Relaxed structures: WMoO6

Hydrostatic pressure was applied to WMoO6. The atoms and the lattice relaxed at each pressure.

WMoO6 (P4/mmm), unstable to distortion according to a learned potential, relaxed in vdW-DF2 (SIESTA):
{"group": "P4/mmm", "cell": {"a": 3.881, "c": 7.763}, "sites": [["Mo", "1b", 0, 0, 0.5], ["O", "2e", 0, 0.5, 0.5], ["O", "2f", 0, 0.5, 0], ["O", "2g", 0, 0, 0.2498], ["W", "1a", 0, 0, 0]]}

WMoO6 (P4/mmm), at 2.5 GPa, relaxed in vdW-DF2 (SIESTA):
{"group": "P4/mmm", "cell": {"a": 3.865, "c": 7.731}, "sites": [["Mo", "1b", 0, 0, 0.5], ["O", "2e", 0, 0.5, 0.5], ["O", "2f", 0, 0.5, 0], ["O", "2g", 0, 0, 0.2498], ["W", "1a", 0, 0, 0]]}

WMoO6 (P4/mmm), at 5 GPa, relaxed in vdW-DF2 (SIESTA):
{"group": "P4/mmm", "cell": {"a": 3.85, "c": 7.7}, "sites": [["Mo", "1b", 0, 0, 0.5], ["O", "2e", 0, 0.5, 0.5], ["O", "2f", 0, 0.5, 0], ["O", "2g", 0, 0, 0.2499], ["W", "1a", 0, 0, 0]]}

WMoO6 (P4/mmm), at 7.5 GPa, relaxed in vdW-DF2 (SIESTA):
{"group": "P4/mmm", "cell": {"a": 3.835, "c": 7.672}, "sites": [["Mo", "1b", 0, 0, 0.5], ["O", "2e", 0, 0.5, 0.5], ["O", "2f", 0, 0.5, 0], ["O", "2g", 0, 0, 0.25], ["W", "1a", 0, 0, 0]]}
